Relaxed structures: TiNbGe2Si2

Films of TiNbGe2Si2 with (100) faces were cut to different thicknesses. Each has the bulk's composition, and bare surfaces. Indices refer to the conventional cell of the ordered crystal (C2). The in-plane lattice was held at the bulk's, and all atoms relaxed.

The (100) surface of TiNbGe2Si2 (C2), 4.3 Å film, relaxed in PBE (Quantum ESPRESSO):
12
Lattice="5.0206 0 0 0 8.5239 0 0 0 15.153" pbc="T T F"
Ge 0.877 4.723 5.976
Ge 3.863 2.595 6.271
Si 3.08 6.086 6.446
Si 1.4 8.008 6.82
Ti 1.371 2.035 6.905
Nb 3.924 8.518 6.966
Nb 2.505 4.257 8.187
Ti 0.037 6.297 8.248
Si 0.008 3.746 8.333
Si 3.348 1.824 8.707
Ge 2.565 6.857 8.882
Ge 0.531 0.461 9.177

The (100) surface of TiNbGe2Si2 (C2), 6.5 Å film, relaxed in PBE (Quantum ESPRESSO):
18
Lattice="5.0206 0 0 0 8.5239 0 0 0 17.306" pbc="T T F"
Ge 3.823 2.753 6.387
Ge 1.061 4.818 6.429
Si 1.265 7.926 6.416
Nb 3.8 0.008 6.59
Ti 1.338 2.069 6.583
Si 3.547 5.873 6.581
Ge 0.102 0.739 8.653
Si 2.612 1.419 8.653
Si 0.102 3.49 8.653
Nb 2.612 4.25 8.653
Ti 0.102 6.351 8.653
Ge 2.612 7.181 8.653
Nb 1.425 0.008 10.716
Ti 3.887 2.069 10.723
Si 1.678 5.873 10.725
Ge 1.401 2.753 10.919
Ge 4.164 4.818 10.877
Si 3.96 7.926 10.89

The (100) surface of TiNbGe2Si2 (C2), 8.6 Å film, relaxed in PBE (Quantum ESPRESSO):
24
Lattice="5.0206 0 0 0 8.5239 0 0 0 19.459" pbc="T T F"
Ge 1.046 4.822 6.214
Ge 3.831 2.694 6.372
Si 3.396 5.941 6.495
Si 1.34 7.93 6.537
Nb 3.861 0.008 6.699
Ti 1.351 2.028 6.65
Si 0.09 3.521 8.475
Nb 2.609 4.256 8.484
Ti 0.122 6.347 8.497
Si 2.745 1.421 8.713
Ge 2.622 7.164 8.714
Ge 0.225 0.748 8.765
Ge 1.398 2.903 10.745
Ge 3.796 5.01 10.694
Si 1.276 5.683 10.746
Ti 3.898 2.085 10.962
Si 3.93 7.783 10.984
Nb 1.411 8.518 10.975
Nb 0.159 4.27 12.76
Ti 2.669 6.29 12.809
Si 2.681 3.668 12.921
Si 0.624 1.679 12.964
Ge 0.19 6.956 13.087
Ge 2.974 0.56 13.245
